Relaxed structures: In6Al2P5As3

In In6Al2P5As3, one Al atom in 4 (next to 2 As and 2 P) was replaced by Si or Fe. All runs used one cell of 32 atoms, in which the atoms and the lattice relaxed.

In6Al2P5As3 (P1), relaxed in r2SCAN:
32
Lattice="-6.8787 2.0723 0.0044 -0.0005 8.2875 0.0002 -4.3681 -2.072 -14.1738" pbc="T T T"
P -10.672 2.072 -12.873
P -10.672 6.216 -12.873
In -8.183 2.072 -12.377
In -8.183 6.216 -12.377
P -7.536 0 -11.045
P -7.537 4.144 -11.045
In -5.027 0 -10.633
In -5.027 4.144 -10.633
P -4.39 2.072 -9.286
P -4.391 6.215 -9.286
In -8.767 4.144 -8.817
In -8.767 8.288 -8.817
As -8.123 2.072 -7.367
As -8.123 6.216 -7.367
In -5.516 2.073 -6.995
In -5.516 6.216 -6.995
As -4.834 4.144 -5.535
As -4.834 8.288 -5.535
Al -2.383 0 -5.207
Al -2.383 4.144 -5.207
P -1.754 2.072 -4.097
P -1.755 6.215 -4.097
Al -6.296 4.144 -3.537
Al -6.296 8.288 -3.537
P -5.742 2.072 -2.396
P -5.742 6.216 -2.396
In -3.202 2.072 -1.961
In -3.202 6.216 -1.96
As -2.572 4.144 -0.511
As -2.572 8.287 -0.511
In -6.862 2.073 -0.083
In -6.863 6.216 -0.083

In6Al2P5As3 (P1), relaxed in PBEsol:
32
Lattice="-6.8554 2.0667 0.007 -0.0008 8.2639 0.0004 -4.348 -2.0662 -14.1029" pbc="T T T"
P -10.631 2.067 -12.805
P -10.632 6.199 -12.805
In -8.152 2.066 -12.312
In -8.152 6.198 -12.312
P -7.506 0 -10.991
P -7.507 4.132 -10.991
In -5.007 0 -10.58
In -5.008 4.132 -10.579
P -4.372 2.065 -9.243
P -4.373 6.197 -9.243
In -8.736 4.133 -8.775
In -8.736 8.265 -8.775
As -8.09 2.067 -7.333
As -8.091 6.199 -7.333
In -5.493 2.067 -6.962
In -5.493 6.199 -6.962
As -4.818 4.133 -5.507
As -4.819 8.265 -5.507
Al -2.372 0 -5.177
Al -2.373 4.132 -5.177
P -1.75 2.065 -4.074
P -1.75 6.197 -4.074
Al -6.276 4.132 -3.511
Al -6.277 8.264 -3.51
P -5.719 2.066 -2.378
P -5.719 6.198 -2.378
In -3.191 2.066 -1.951
In -3.192 6.198 -1.951
As -2.56 4.132 -0.507
As -2.561 8.264 -0.507
In -6.836 2.067 -0.078
In -6.836 6.199 -0.077

Si substituting for Al (next to 2 As and 2 P) in In6Al2P5As3 (P1), 1 in 4, relaxed in r2SCAN:
32
Lattice="-6.8622 2.0918 0.0165 -0.0069 8.3443 -0.0175 -4.3209 -2.0527 -14.0936" pbc="T T T"
P -10.625 2.127 -12.808
P -10.629 6.297 -12.811
In -8.136 2.117 -12.319
In -8.144 6.287 -12.292
P -7.496 0.045 -10.966
P -7.51 4.192 -10.966
In -4.984 0.027 -10.579
In -4.997 4.192 -10.586
P -4.357 6.284 -9.262
P -4.37 2.112 -9.232
In -8.733 8.358 -8.751
In -8.733 4.203 -8.724
As -8.06 6.292 -7.308
As -8.097 2.102 -7.237
In -5.446 6.261 -6.968
In -5.443 2.108 -6.923
As -4.795 4.197 -5.494
As -4.718 8.351 -5.51
Al -2.346 4.187 -5.168
Si -2.315 0.007 -5.125
P -1.774 2.069 -4.127
P -1.751 6.299 -4.138
Al -6.293 4.175 -3.534
Al -6.264 8.368 -3.525
P -5.743 2.105 -2.391
P -5.766 6.269 -2.415
In -3.207 2.081 -1.963
In -3.218 6.272 -1.985
As -2.581 4.183 -0.549
As -2.596 8.348 -0.524
In -6.864 2.088 -0.075
In -6.861 6.264 -0.088

Si substituting for Al (next to 2 As and 2 P) in In6Al2P5As3 (P1), 1 in 4, relaxed in PBEsol:
32
Lattice="-6.8392 2.0885 0.022 -0.0098 8.3216 -0.0186 -4.2931 -2.0433 -14.0122" pbc="T T T"
P -10.58 2.127 -12.73
P -10.584 6.285 -12.731
In -8.099 2.115 -12.247
In -8.109 6.273 -12.212
P -7.459 0.052 -10.902
P -7.477 4.183 -10.901
In -4.957 0.031 -10.517
In -4.973 4.183 -10.525
P -4.345 2.11 -9.181
P -4.335 6.27 -9.215
In -8.695 4.196 -8.669
In -8.697 8.339 -8.7
As -8.021 6.281 -7.262
As -8.056 2.101 -7.198
In -5.412 2.106 -6.881
In -5.416 6.246 -6.929
As -4.776 4.189 -5.457
As -4.701 8.331 -5.476
Si -2.302 0.009 -5.098
Al -2.332 4.177 -5.131
P -1.772 2.056 -4.102
P -1.748 6.294 -4.115
Al -6.276 4.163 -3.502
Al -6.246 8.352 -3.497
P -5.72 2.102 -2.367
P -5.751 6.255 -2.398
In -3.214 6.258 -1.978
In -3.196 2.072 -1.95
As -2.572 4.174 -0.55
As -2.591 8.323 -0.518
In -6.84 2.083 -0.066
In -6.837 6.25 -0.081

Fe substituting for Al (next to 2 As and 2 P) in In6Al2P5As3 (P1), 1 in 4, spin-polarized, relaxed in r2SCAN:
32
Lattice="-6.8762 2.0747 0.0059 -0.0008 8.2963 -0.0003 -4.3632 -2.0732 -14.1387" pbc="T T T"
P -10.663 2.077 -12.845
P -10.666 6.223 -12.841
In -8.175 2.075 -12.353
In -8.177 6.222 -12.347
P -7.529 0.004 -11.02
P -7.531 4.146 -11.015
In -5.02 0.001 -10.609
In -5.02 4.149 -10.602
P -4.39 2.072 -9.258
P -4.385 6.226 -9.262
In -8.762 4.143 -8.786
In -8.76 8.305 -8.791
As -8.149 2.074 -7.297
As -8.118 6.226 -7.348
In -5.525 2.072 -6.968
In -5.511 6.229 -6.971
As -4.831 4.149 -5.522
As -4.799 8.299 -5.509
Al -2.377 4.147 -5.185
Fe -2.379 0 -5.14
P -1.752 2.075 -4.11
P -1.756 6.219 -4.11
Al -6.299 4.151 -3.53
Al -6.304 8.295 -3.536
P -5.742 2.073 -2.398
P -5.736 6.224 -2.395
In -3.202 2.069 -1.976
In -3.197 6.226 -1.973
As -2.57 4.147 -0.523
As -2.57 8.297 -0.517
In -6.858 2.074 -0.086
In -6.859 6.224 -0.088

Fe substituting for Al (next to 2 As and 2 P) in In6Al2P5As3 (P1), 1 in 4, spin-polarized, relaxed in PBEsol:
32
Lattice="-6.8471 2.0651 0.0079 -0.0019 8.2541 0.0003 -4.3403 -2.063 -14.0538" pbc="T T T"
P -10.613 2.068 -12.77
P -10.617 6.191 -12.758
In -8.134 2.066 -12.287
In -8.139 6.19 -12.267
P -7.489 0.008 -10.954
P -7.493 4.121 -10.944
In -4.991 0.003 -10.546
In -4.993 4.126 -10.532
P -4.366 2.058 -9.196
P -4.362 6.198 -9.203
In -8.718 4.108 -8.724
In -8.719 8.276 -8.737
As -8.076 6.197 -7.302
As -8.14 2.06 -7.198
In -5.517 2.051 -6.925
In -5.48 6.211 -6.92
As -4.815 4.125 -5.489
As -4.734 8.265 -5.458
Fe -2.369 0 -5.083
Al -2.366 4.123 -5.139
P -1.755 2.032 -4.109
P -1.759 6.216 -4.114
Al -6.286 4.127 -3.505
Al -6.289 8.257 -3.522
P -5.716 2.061 -2.383
P -5.714 6.195 -2.386
In -3.186 2.054 -1.981
In -3.184 6.201 -1.984
As -2.556 4.129 -0.534
As -2.559 8.253 -0.513
In -6.825 2.063 -0.085
In -6.827 6.196 -0.09
